Relaxed structures: NaCoF3

Films of NaCoF3 were cut with (001) or (100) faces. Each has the bulk's composition, and bare surfaces. The in-plane lattice was held at the bulk's, and all atoms relaxed.

The (001) surface of NaCoF3 (Pnma), 10.7 Å film, spin-polarized, not the ground state, relaxed in HSE06:
40
Lattice="5.6146 0 0 0 7.8179 0 0 0 23.1724" pbc="T T F"
F 0.991 3.982 6.624
F 0.991 7.744 6.624
F 3.087 1.954 6.902
Na 5.475 1.954 7.145
Na 5.507 5.863 7.36
Co 2.662 0.07 7.534
Co 2.662 3.839 7.534
F 3.123 5.863 7.576
F 4.46 0.313 8.524
F 4.46 3.596 8.524
F 1.793 0.358 9.313
F 1.793 3.551 9.313
F 0.263 5.863 9.611
Na 3.114 1.954 10.229
Co 5.608 3.919 10.203
Co 5.608 7.808 10.203
Na 2.537 5.863 10.283
F 5.385 1.954 10.745
F 3.927 4.348 11.276
F 3.927 7.379 11.276
F 1.119 4.348 11.896
F 1.119 7.379 11.896
F 2.578 1.954 12.427
Na 0.307 1.954 12.944
Na 5.345 5.863 12.889
Co 2.801 3.919 12.97
Co 2.801 7.808 12.97
F 3.071 5.863 13.562
F 4.601 0.358 13.859
F 4.601 3.551 13.859
F 1.653 0.313 14.648
F 1.653 3.596 14.648
Co 5.469 0.07 15.639
Co 5.469 3.839 15.639
F 0.316 5.863 15.597
Na 2.7 5.863 15.812
Na 2.668 1.954 16.027
F 0.279 1.954 16.271
F 3.798 3.982 16.548
F 3.798 7.744 16.548

The (001) surface of NaCoF3 (Pnma), 10.7 Å film, spin-polarized, not the ground state, relaxed in PBEsol:
40
Lattice="5.5802 0 0 0 7.7276 0 0 0 23.1724" pbc="T T F"
F 1.007 3.94 6.666
F 1.007 7.651 6.666
F 3.032 1.932 6.967
Na 5.475 1.932 7.225
Na 5.455 5.796 7.421
Co 2.642 0.077 7.591
Co 2.642 3.787 7.591
F 3.045 5.796 7.732
F 4.43 0.287 8.547
F 4.43 3.576 8.547
F 1.759 0.364 9.358
F 1.759 3.5 9.358
F 0.269 5.796 9.637
Na 3.122 1.932 10.24
Co 0.001 3.878 10.231
Na 2.566 5.796 10.191
Co 0.001 7.714 10.231
F 5.361 1.932 10.759
F 3.9 4.276 11.249
F 3.9 7.316 11.249
F 1.11 4.276 11.924
F 1.11 7.316 11.924
F 2.571 1.932 12.413
Na 0.332 1.932 12.933
Co 2.791 3.878 12.942
Co 2.791 7.714 12.942
Na 5.356 5.796 12.981
F 3.059 5.796 13.535
F 4.55 0.364 13.814
F 4.55 3.5 13.814
F 1.64 0.287 14.625
F 1.64 3.576 14.625
F 0.255 5.796 15.44
Co 5.432 0.077 15.582
Co 5.432 3.787 15.582
Na 2.664 5.796 15.752
Na 2.685 1.932 15.948
F 0.241 1.932 16.206
F 3.797 3.94 16.507
F 3.797 7.651 16.507

The (001) surface of NaCoF3 (Pnma), 10.7 Å film, spin-polarized, not the ground state, relaxed in r2SCAN:
40
Lattice="5.5836 0 0 0 7.7384 0 0 0 23.1724" pbc="T T F"
F 0.97 3.939 6.68
F 0.97 7.669 6.68
F 3.057 1.935 6.93
Na 5.437 1.935 7.196
Na 5.441 5.804 7.403
Co 2.634 0.075 7.583
Co 2.634 3.794 7.583
F 3.078 5.804 7.681
F 4.429 0.311 8.562
F 4.429 3.558 8.562
F 1.796 0.366 9.365
F 1.796 3.503 9.365
F 0.301 5.804 9.59
Na 3.16 1.935 10.224
Co 0.007 3.885 10.231
Na 2.532 5.804 10.214
Co 0.007 7.723 10.231
F 5.357 1.935 10.779
F 3.901 4.314 11.265
F 3.901 7.293 11.265
F 1.109 4.314 11.908
F 1.109 7.293 11.908
F 2.565 1.935 12.393
Na 0.368 1.935 12.948
Co 2.799 3.885 12.942
Co 2.799 7.723 12.942
Na 5.324 5.804 12.958
F 3.092 5.804 13.583
F 4.588 0.366 13.808
F 4.588 3.503 13.808
F 1.637 0.311 14.61
F 1.637 3.558 14.61
F 0.286 5.804 15.492
Co 5.426 0.075 15.59
Co 5.426 3.794 15.59
Na 2.649 5.804 15.769
Na 2.645 1.935 15.977
F 0.265 1.935 16.242
F 3.762 3.939 16.493
F 3.762 7.669 16.493
